Relaxed structures: PbTiO2S

Hydrostatic pressure was applied to PbTiO2S. The atoms and the lattice relaxed at each pressure.

PbTiO2S (P4mm), at 5 GPa, relaxed in PBE (VASP):
{"group": "P4mm", "cell": {"a": 3.814, "c": 5.576}, "sites": [["O", "2c", 0, 0.5, 0.4859], ["Pb", "1a", 0, 0, 0.1805], ["S", "1b", 0.5, 0.5, 0.9709], ["Ti", "1b", 0.5, 0.5, 0.567]]}

PbTiO2S (P4mm), at 10 GPa, relaxed in PBE (VASP):
{"group": "P4mm", "cell": {"a": 3.83, "c": 5.215}, "sites": [["O", "2c", 0, 0.5, 0.4897], ["Pb", "1a", 0, 0, 0.165], ["S", "1b", 0.5, 0.5, 0.9881], ["Ti", "1b", 0.5, 0.5, 0.5577]]}

PbTiO2S (P4mm), at 20 GPa, relaxed in PBE (VASP):
{"group": "P4mm", "cell": {"a": 3.829, "c": 4.783}, "sites": [["O", "2c", 0, 0.5, 0.5014], ["Pb", "1a", 0, 0, 0.1347], ["S", "1b", 0.5, 0.5, 0.0113], ["Ti", "1b", 0.5, 0.5, 0.5413]]}
